Relaxed structures: Zn2SSe

One point defect at a time was put into Zn2SSe: S vacancy (site 2 of 3); Zn vacancy (site 1 of 6); Se vacancy (site 2 of 3). The perfect cell has 36 atoms. Its lattice was held, and the atoms relaxed.

A neutral S vacancy (site 2 of 3) in Zn2SSe (P3m1), 36-atom cell, relaxed in PBEsol (Quantum ESPRESSO):
35
Lattice="5.8189 3.3596 0 0 -6.7191 0 0 0 -19.0582" pbc="T T T"
Zn 1.912 -3.28 -18.95
Zn 3.9 0.08 -18.952
Zn 5.816 -3.208 -18.842
Se 1.843 -3.274 -16.516
Se 3.967 0.086 -16.518
Se 5.815 -3.064 -16.378
Zn 3.858 -4.35 -15.786
Zn 1.953 -0.99 -15.786
Zn 5.813 -0.852 -15.097
S 1.882 -1.166 -13.442
S 3.939 2.196 -13.443
Zn 5.818 0.571 -13.004
Zn 3.563 -2.439 -12.61
Zn 2.269 0.914 -12.604
S 0.003 -2.379 -10.553
S 3.892 -2.309 -10.36
S 1.935 1.05 -10.357
Zn 0.003 -0.167 -9.71
Zn 1.9 -3.408 -9.636
Zn 3.928 -0.049 -9.634
S 0.002 -0.046 -7.356
S 1.932 -3.389 -7.311
S 3.892 -0.03 -7.31
Zn 0.002 -2.258 -6.551
Zn 3.886 -2.279 -6.581
Zn 1.937 1.081 -6.582
Se 1.954 -5.575 -4.131
Se 0 -2.202 -4.111
Se 3.864 -2.215 -4.131
Zn 0 -4.46 -3.259
Zn 3.883 -4.439 -3.186
Zn 1.935 -1.079 -3.186
Se 5.816 -1.039 -0.833
Se 3.897 -4.374 -0.744
Se 1.916 -1.015 -0.744

A neutral Zn vacancy (site 1 of 6) in Zn2SSe (P3m1), 36-atom cell, spin-polarized, relaxed in PBEsol (Quantum ESPRESSO):
{"group": "P31m", "cell": {"a": 6.719, "c": 19.058}, "sites": [["S", "1a", 0, 0, 0.701], ["S", "2b", "1/3", "2/3", 0.7017], ["S", "3c", 0, 0.334, 0.3794], ["S", "3c", 0, 0.6668, 0.5407], ["Se", "1a", 0, 0, 0.0544], ["Se", "2b", "1/3", "2/3", 0.044], ["Se", "3c", 0, 0.3323, 0.8706], ["Se", "3c", 0, 0.6937, 0.2122], ["Zn", "1a", 0, 0, 0.8223], ["Zn", "2b", "1/3", "2/3", 0.1739], ["Zn", "2b", "1/3", "2/3", 0.8234], ["Zn", "3c", 0, 0.3197, 0.9994], ["Zn", "3c", 0, 0.3338, 0.5013], ["Zn", "3c", 0, 0.6663, 0.6626], ["Zn", "3c", 0, 0.6666, 0.3393]]}

A neutral Se vacancy (site 2 of 3) in Zn2SSe (P3m1), 36-atom cell, relaxed in PBEsol (Quantum ESPRESSO):
{"group": "P31m", "cell": {"a": 6.719, "c": 19.058}, "sites": [["S", "1a", 0, 0, 0.5394], ["S", "2b", "1/3", "2/3", 0.5395], ["S", "3c", 0, 0.3332, 0.7009], ["S", "3c", 0, 0.6649, 0.3772], ["Se", "2b", "1/3", "2/3", 0.2089], ["Se", "3c", 0, 0.3305, 0.047], ["Se", "3c", 0, 0.6657, 0.8706], ["Zn", "1a", 0, 0, 0.3527], ["Zn", "1a", 0, 0, 0.6629], ["Zn", "2b", "1/3", "2/3", 0.3345], ["Zn", "2b", "1/3", "2/3", 0.6629], ["Zn", "3c", 0, 0.2576, 0.176], ["Zn", "3c", 0, 0.3326, 0.8237], ["Zn", "3c", 0, 0.666, 0.5009], ["Zn", "3c", 0, 0.6676, 0.9997]]}
